Relaxed structures: IrNi2Cu

The Cu and Ir atoms of IrNi2Cu were arranged in different patterns on the sites that they share. All patterns used one cell of 16 atoms with 8 of these sites, and the atoms and the lattice relaxed.

IrNi2Cu (P4/mmm), spin-polarized, relaxed in PBE (VASP):
{"group": "P4/mmm", "cell": {"a": 3.667, "c": 3.62}, "sites": [["Cu", "1c", 0.5, 0.5, 0], ["Ir", "1a", 0, 0, 0], ["Ni", "2e", 0, 0.5, 0.5]]}

IrNi2Cu (Cmcm), spin-polarized, relaxed in PBE (VASP):
{"group": "Cmcm", "cell": {"a": 7.171, "b": 7.357, "c": 3.681}, "sites": [["Cu", "4c", 0, 0.3816, 0.75], ["Ir", "4c", 0, 0.1236, 0.25], ["Ni", "8g", 0.249, 0.3703, 0.25]]}
